Relaxed structures: Ba4ZnCd

In Ba4ZnCd, every Ba atom was replaced by Ca, Sr or Zr. Each began in the structure of Ba4ZnCd, and the atoms and the lattice relaxed within its symmetry.

Ba4ZnCd (P4/nmm), relaxed in PBEsol (VASP):
{"group": "P4/nmm", "origin": 2, "cell": {"a": 4.126, "c": 29.369}, "sites": [["Ba", "2c", 0.25, 0.25, 0.3149], ["Ba", "2c", 0.25, 0.25, 0.4399], ["Ba", "2c", 0.25, 0.25, 0.805], ["Ba", "2c", 0.25, 0.25, 0.9398], ["Cd", "2c", 0.25, 0.25, 0.1276], ["Zn", "2c", 0.25, 0.25, 0.6228]]}

Sr4ZnCd (P4/nmm), held on the lattice of Ba4ZnCd, relaxed in PBEsol (VASP):
{"group": "P4/nmm", "origin": 2, "cell": {"a": 4.126, "c": 29.369}, "sites": [["Cd", "2c", 0.25, 0.25, 0.1268], ["Sr", "2c", 0.25, 0.25, 0.3127], ["Sr", "2c", 0.25, 0.25, 0.4409], ["Sr", "2c", 0.25, 0.25, 0.8055], ["Sr", "2c", 0.25, 0.25, 0.9407], ["Zn", "2c", 0.25, 0.25, 0.6234]]}
